Orthorhombic ZnMn5Ir2 from first principles

This crystal was modelled from MgMn5Ir2 (Amm2; itself made from Mn3Ir by substitution) by replacing Mg by Zn.

The geometry is from PBE (VASP, 500 eV cutoff) under symmetry constraints. Single-point runs followed with LAK (VASP). Values from the machine-learned potential MACE-MPA-0 follow a separate relaxation.

Computing times, on virtual CPUs of a shared server
Method | k-points | One run
PBE (VASP) | 8×8×8 | 14 min on 16 CPUs
LAK (VASP) | 8×8×8 | 6.4 min on 12 CPUs
MACE-MPA-0 | n/a | under 1 s on 1 CPU
One run is the wall time to compute the 8-atom cell from scratch, at fixed geometry with those k-points, plus any analysis of its bands, orbitals and charges, which differs between methods.

The density of states is a broadened average over interpolated bands, and can be 20% or more from the value at the Fermi level itself. The formation energy's elemental references include antiferromagnetic fcc Mn. The spins were started parallel, and another order may lie lower.

Property | Method and value
Formation energy (eV/atom) | MACE-MPA-0 gives −0.113
Spin moment per atom (μB) | LAK gives 2.39
Volume per atom (Å³) | MACE-MPA-0 gives 12.89
Bulk modulus (GPa) | MACE-MPA-0 gives 94
Density of states at E_F (states/eV per atom) | LAK gives 0.72

AM05 in the program Quantum ESPRESSO has no result, as it failed a test of convergence.

At 0 K, MACE-MPA-0 finds no imaginary vibration in a supercell of 64 atoms.

The crystal is orthorhombic (Amm2). Its primitive cell in POSCAR format:
ZnMn5Ir2
1.0
4.2471 0 0
0 2.6119 4.6193
0 -2.6119 4.6193
Zn Mn Ir
1 5 2
Direct
0 0.164 0.164
0 0.1724 0.6644
0 0.6644 0.1724
0.5 0.8253 0.3396
0.5 0.3396 0.8253
0.5 0.8358 0.8358
0 0.6635 0.6635
0.5 0.335 0.335